Orthorhombic Zr2CSi from first principles

The starting structure is that of TiSi (Pnma), with Ti replaced by Zr and half of the Si replaced by C in one ordered arrangement.

How was it computed?
Structure relaxed by PBEsol in our DFT code. Also run on that structure: the hybrid HSE06 (VASP). Relaxed separately: the machine-learned potential PET-OMat-S and MS1 (VASP).

Computing times, on virtual CPUs of a shared AMD EPYC server
Method | k-points | One run
PBEsol (our DFT code) | 12×6×8 | 78 s on 1 CPU
MS1 (VASP) | 12×6×8 | not given
HSE06 (VASP) | 10×6×6 | not given
PET-OMat-S | n/a | under 1 s on 1 CPU
One run is the wall time to compute the 8-atom cell from scratch, at fixed geometry with those k-points, plus any analysis of its bands, orbitals and charges, which differs between methods. HSE06 (VASP) takes its exact exchange from every second k-point along each axis.

The formation energy's elemental references include diamond-cubic C. HSE06 tends to make a metal's bands too wide and its moments too large, so a GGA is often nearer to measurement. MS1 is a meta-GGA “made simple”, with one fitted parameter. The density of states is a broadened average over interpolated bands, and can be 20% or more from the value at the Fermi level itself.

What does the calculation predict?
Property | Method and value
Formation energy (eV/atom) | PBEsol gives −0.562, PET-OMat-S gives −0.538, MS1 gives −0.472
Volume per atom (Å³) | PBEsol gives 15.10, PET-OMat-S gives 16.73, MS1 gives 16.40
Bulk modulus (GPa) | PET-OMat-S gives 107
Density of states at E_F (states/eV per atom) | PBEsol gives 0.33, HSE06 gives 0.22, MS1 gives 0.44
Highest phonon at Γ (cm⁻¹) | PBEsol gives 499, PET-OMat-S gives 540

It has no band gap in PBEsol, and the states at the Fermi level are mainly Zr d. It has none in HSE06 either. r2SCAN in our DFT code has no result, as its relaxation didn't settle in 14 steps. r2SCAN in the program VASP has no result, as its relaxation didn't settle in 14 steps.

What is known of its stability?
At 0 K, PBEsol finds almost no stiffness against one strain.

Where are the atoms?
The crystal is orthorhombic (Pmn21). Its primitive cell in extended XYZ format, in Å:
8
Lattice="3.2198 0 0 0 7.1694 0 0 0 5.2338" pbc="T T T"
C 1.61 2.241 0.932
C 0 4.928 3.549
Si 0 1.472 4.506
Si 1.61 5.698 1.889
Zr 0 0.814 1.822
Zr 1.61 3.323 3.208
Zr 1.61 6.356 4.439
Zr 0 3.847 0.591